Relaxed structures: FeAl

One point defect at a time was put into FeAl: Al vacancy; Fe vacancy; Al-on-Fe antisite. The perfect cell has 32 atoms. Its lattice was held, and the atoms relaxed.

A neutral Al vacancy in FeAl (Pm-3m), 32-atom cell, spin-polarized, relaxed in PBE (GPAW):
{"group": "Fm-3m", "cell": {"a": 11.531}, "sites": [["Al", "4b", 0, 0, 0.5], ["Al", "8c", 0.25, 0.25, 0.25], ["Al", "24d", 0, 0.25, 0.25], ["Al", "24e", 0, 0, 0.2608], ["Fe", "32f", 0.1144, 0.1144, 0.1144], ["Fe", "32f", 0.1272, 0.1272, 0.3728]]}

A neutral Fe vacancy in FeAl (Pm-3m), 32-atom cell, spin-polarized, relaxed in PBE (GPAW):
{"group": "Fm-3m", "cell": {"a": 11.531}, "sites": [["Al", "32f", 0.1235, 0.1235, 0.3765], ["Al", "32f", 0.1277, 0.1277, 0.1277], ["Fe", "4a", 0, 0, 0], ["Fe", "8c", 0.25, 0.25, 0.25], ["Fe", "24d", 0, 0.25, 0.25], ["Fe", "24e", 0, 0, 0.2434]]}

A neutral Al-on-Fe antisite in FeAl (Pm-3m), 32-atom cell, spin-polarized, relaxed in PBE (GPAW):
{"group": "Fm-3m", "cell": {"a": 11.531}, "sites": [["Al", "4b", 0, 0, 0.5], ["Al", "32f", 0.1254, 0.1254, 0.1254], ["Al", "32f", 0.1306, 0.1306, 0.3694], ["Fe", "4a", 0, 0, 0], ["Fe", "8c", 0.25, 0.25, 0.25], ["Fe", "24d", 0, 0.25, 0.25], ["Fe", "24e", 0, 0, 0.2518]]}
